CaGaAlSe3Te (P1)

CaGaAlSe3Te was built from ZnGaAlSe3Te (P1) by replacing Zn by Ca.

PBEsol: plane-wave DFT (GPAW), gave the structure
HSE06: hybrid DFT (VASP), at the PBEsol geometry
r2SCAN: meta-GGA DFT (VASP), relaxed for itself

Computing times, on virtual CPUs of a shared Intel Xeon server
Method | k-points | One run
PBEsol (GPAW) | 5×5×4 | 2.4 min on 2 CPUs
r2SCAN (VASP) | 5×5×4 | not given
HSE06 (VASP) | 3×3×3 | not given
One run is the wall time to compute the 7-atom cell from scratch, at fixed geometry with those k-points, plus any analysis of its bands, orbitals and charges, which differs between methods. Semilocal runs correct the energies, forces and stresses of HSE06 (VASP) for a coarse k-mesh, and a single run's time leaves them out.

The cell's proportions changed by 58% as it relaxed. Spin-orbit coupling is left out of the properties listed below, though the crystal holds Te. The HSE06 k-mesh is coarse, which can put its gap about 0.05 eV off.

{"space_group": "P1 (No. 1)", "abc_angstrom": [6.229, 6.345, 6.351], "angles": [115.38, 94.93, 116.35], "sites": [["Al", "1a", 0.4808, 0.961, 0.4802], ["Ca", "1a", 0.0129, 0.0169, 0.0073], ["Ga", "1a", 0.7417, 0.4852, 0.256], ["Se", "1a", 0.4277, 0.5448, 0.4316], ["Se", "1a", 0.1051, 0.9531, 0.5417], ["Se", "1a", 0.5618, 0.0026, 0.1342], ["Te", "1a", 0.8706, 0.4153, 0.8611]]}

Property | PBEsol | HSE06 | r2SCAN
Band gap (eV) | 2.09 | 3.01 | 2.97
Formation energy (eV/atom) | −0.932 | n/a | −1.136
Volume per atom (Å³) | 27.29 | n/a | 29.37
Harmonic-mean electron mass (m_e) | 0.302 | 0.335 | n/a
Harmonic-mean hole mass (m_e) | n/a | 0.89 | 0.79

In PBEsol the valence edge is mainly Se p and Te p; the conduction edge is mainly Ga s and Se p. The hybrid DD-r2SCANH in the program VASP has no result, as it needs a permittivity, and no sound one was reached. The machine-learned potential SevenNet-l3i5 has no result, as it relaxes the crystal to another structure.